Relaxed structures: RhPt3Zn4

Shear strain was applied to RhPt3Zn4 between [100] and [001]. The strain is the decrease of the right angle between them, in hundredths of a radian. Indices refer to the conventional cell of the ordered crystal (P4/mmm). On the cubic axes of the simpler crystal in which Rh and Pt aren't told apart, [001] is of the type <100> and [100] is of the type <110>. Only the atoms relaxed in the strained cells.

RhPt3Zn4 (P4/mmm), relaxed in LDA (VASP):
{"group": "P4/mmm", "cell": {"a": 4.23, "c": 5.997}, "sites": [["Pt", "1b", 0, 0, 0.5], ["Pt", "1c", 0.5, 0.5, 0], ["Pt", "1d", 0.5, 0.5, 0.5], ["Rh", "1a", 0, 0, 0], ["Zn", "4i", 0, 0.5, 0.2455]]}

RhPt3Zn4 (P4/mmm), relaxed in GAM (VASP):
{"group": "P4/mmm", "cell": {"a": 4.346, "c": 6.159}, "sites": [["Pt", "1b", 0, 0, 0.5], ["Pt", "1c", 0.5, 0.5, 0], ["Pt", "1d", 0.5, 0.5, 0.5], ["Rh", "1a", 0, 0, 0], ["Zn", "4i", 0, 0.5, 0.2459]]}

RhPt3Zn4 (P4/mmm), +1.5% shear strain between [100] and [001], relaxed in r2SCAN (our DFT code):
{"group": "P2/m", "cell": {"a": 4.276, "b": 4.276, "c": 6.061, "beta": 90.86}, "sites": [["Pt", "1c", 0, 0, 0.5], ["Pt", "1e", 0.5, 0.5, 0], ["Pt", "1h", 0.5, 0.5, 0.5], ["Rh", "1a", 0, 0, 0], ["Zn", "2m", 0.4999, 0, 0.7545], ["Zn", "2n", 0.0005, 0.5, 0.2455]]}

RhPt3Zn4 (P4/mmm), +1.5% shear strain between [100] and [001], relaxed in PBEsol (our DFT code):
{"group": "P2/m", "cell": {"a": 4.258, "b": 4.258, "c": 6.036, "beta": 90.86}, "sites": [["Pt", "1c", 0, 0, 0.5], ["Pt", "1e", 0.5, 0.5, 0], ["Pt", "1h", 0.5, 0.5, 0.5], ["Rh", "1a", 0, 0, 0], ["Zn", "2m", 0.4999, 0, 0.7543], ["Zn", "2n", 0.0004, 0.5, 0.2457]]}

RhPt3Zn4 (P4/mmm), +1.5% shear strain between [100] and [001], relaxed in GAM (VASP):
{"group": "P2/m", "cell": {"a": 4.347, "b": 4.347, "c": 6.158, "beta": 90.86}, "sites": [["Pt", "1c", 0, 0, 0.5], ["Pt", "1e", 0.5, 0.5, 0], ["Pt", "1h", 0.5, 0.5, 0.5], ["Rh", "1a", 0, 0, 0], ["Zn", "2m", 0.5, 0, 0.2459], ["Zn", "2n", 0.0003, 0.5, 0.2459]]}

RhPt3Zn4 (P4/mmm), +1.5% shear strain between [100] and [001], relaxed in HSE06 (our DFT code):
{"group": "P2/m", "cell": {"a": 4.287, "b": 4.287, "c": 6.078, "beta": 90.86}, "sites": [["Pt", "1c", 0, 0, 0.5], ["Pt", "1e", 0.5, 0.5, 0], ["Pt", "1h", 0.5, 0.5, 0.5], ["Rh", "1a", 0, 0, 0], ["Zn", "2m", 0.4998, 0, 0.7554], ["Zn", "2n", 0.0005, 0.5, 0.2446]]}

RhPt3Zn4 (P4/mmm), +3% shear strain between [100] and [001], relaxed in r2SCAN (our DFT code):
{"group": "P2/m", "cell": {"a": 4.276, "b": 4.276, "c": 6.062, "beta": 91.72}, "sites": [["Pt", "1c", 0, 0, 0.5], ["Pt", "1e", 0.5, 0.5, 0], ["Pt", "1h", 0.5, 0.5, 0.5], ["Rh", "1a", 0, 0, 0], ["Zn", "2m", 0.4997, 0, 0.7545], ["Zn", "2n", 0.001, 0.5, 0.2455]]}

RhPt3Zn4 (P4/mmm), +3% shear strain between [100] and [001], relaxed in PBEsol (our DFT code):
{"group": "P2/m", "cell": {"a": 4.258, "b": 4.258, "c": 6.037, "beta": 91.72}, "sites": [["Pt", "1c", 0, 0, 0.5], ["Pt", "1e", 0.5, 0.5, 0], ["Pt", "1h", 0.5, 0.5, 0.5], ["Rh", "1a", 0, 0, 0], ["Zn", "2m", 0.4998, 0, 0.7543], ["Zn", "2n", 0.0009, 0.5, 0.2457]]}

RhPt3Zn4 (P4/mmm), +3% shear strain between [100] and [001], relaxed in GAM (VASP):
{"group": "P2/m", "cell": {"a": 4.347, "b": 4.347, "c": 6.158, "beta": 91.72}, "sites": [["Pt", "1c", 0, 0, 0.5], ["Pt", "1e", 0.5, 0.5, 0], ["Pt", "1h", 0.5, 0.5, 0.5], ["Rh", "1a", 0, 0, 0], ["Zn", "2m", 0.5, 0, 0.7542], ["Zn", "2n", 0.0007, 0.5, 0.2458]]}

RhPt3Zn4 (P4/mmm), +3% shear strain between [100] and [001], relaxed in HSE06 (our DFT code):
{"group": "P2/m", "cell": {"a": 4.287, "b": 4.287, "c": 6.079, "beta": 91.72}, "sites": [["Pt", "1c", 0, 0, 0.5], ["Pt", "1e", 0.5, 0.5, 0], ["Pt", "1h", 0.5, 0.5, 0.5], ["Rh", "1a", 0, 0, 0], ["Zn", "2m", 0.4997, 0, 0.7554], ["Zn", "2n", 0.001, 0.5, 0.2446]]}

RhPt3Zn4 (P4/mmm), +4.5% shear strain between [100] and [001], relaxed in r2SCAN (our DFT code):
{"group": "P2/m", "cell": {"a": 4.277, "b": 4.276, "c": 6.063, "beta": 92.58}, "sites": [["Pt", "1c", 0, 0, 0.5], ["Pt", "1e", 0.5, 0.5, 0], ["Pt", "1h", 0.5, 0.5, 0.5], ["Rh", "1a", 0, 0, 0], ["Zn", "2m", 0.4996, 0, 0.7545], ["Zn", "2n", 0.0015, 0.5, 0.2454]]}

RhPt3Zn4 (P4/mmm), +4.5% shear strain between [100] and [001], relaxed in PBEsol (our DFT code):
{"group": "P2/m", "cell": {"a": 4.259, "b": 4.258, "c": 6.037, "beta": 92.58}, "sites": [["Pt", "1c", 0, 0, 0.5], ["Pt", "1e", 0.5, 0.5, 0], ["Pt", "1h", 0.5, 0.5, 0.5], ["Rh", "1a", 0, 0, 0], ["Zn", "2m", 0.4996, 0, 0.7544], ["Zn", "2n", 0.0014, 0.5, 0.2456]]}

RhPt3Zn4 (P4/mmm), +4.5% shear strain between [100] and [001], relaxed in LDA (VASP):
{"group": "P2/m", "cell": {"a": 4.231, "b": 4.23, "c": 5.999, "beta": 92.58}, "sites": [["Pt", "1c", 0, 0, 0.5], ["Pt", "1e", 0.5, 0.5, 0], ["Pt", "1h", 0.5, 0.5, 0.5], ["Rh", "1a", 0, 0, 0], ["Zn", "2m", 0.4997, 0, 0.7545], ["Zn", "2n", 0.0014, 0.5, 0.2454]]}

RhPt3Zn4 (P4/mmm), +4.5% shear strain between [100] and [001], relaxed in GAM (VASP):
{"group": "P2/m", "cell": {"a": 4.348, "b": 4.347, "c": 6.159, "beta": 92.58}, "sites": [["Pt", "1c", 0, 0, 0.5], ["Pt", "1e", 0.5, 0.5, 0], ["Pt", "1h", 0.5, 0.5, 0.5], ["Rh", "1a", 0, 0, 0], ["Zn", "2m", 0.4999, 0, 0.7542], ["Zn", "2n", 0.001, 0.5, 0.2458]]}

RhPt3Zn4 (P4/mmm), +4.5% shear strain between [100] and [001], relaxed in r2SCAN+SOC (our DFT code):
{"group": "P2/m", "cell": {"a": 4.277, "b": 4.276, "c": 6.057, "beta": 92.58}, "sites": [["Pt", "1c", 0, 0, 0.5], ["Pt", "1e", 0.5, 0.5, 0], ["Pt", "1h", 0.5, 0.5, 0.5], ["Rh", "1a", 0, 0, 0], ["Zn", "2m", 0.4995, 0, 0.7545], ["Zn", "2n", 0.0014, 0.5, 0.2454]]}

RhPt3Zn4 (P4/mmm), +4.5% shear strain between [100] and [001], relaxed in HSE06 (our DFT code):
{"group": "P2/m", "cell": {"a": 4.288, "b": 4.287, "c": 6.08, "beta": 92.58}, "sites": [["Pt", "1c", 0, 0, 0.5], ["Pt", "1e", 0.5, 0.5, 0], ["Pt", "1h", 0.5, 0.5, 0.5], ["Rh", "1a", 0, 0, 0], ["Zn", "2m", 0.4995, 0, 0.7555], ["Zn", "2n", 0.0016, 0.5, 0.2445]]}
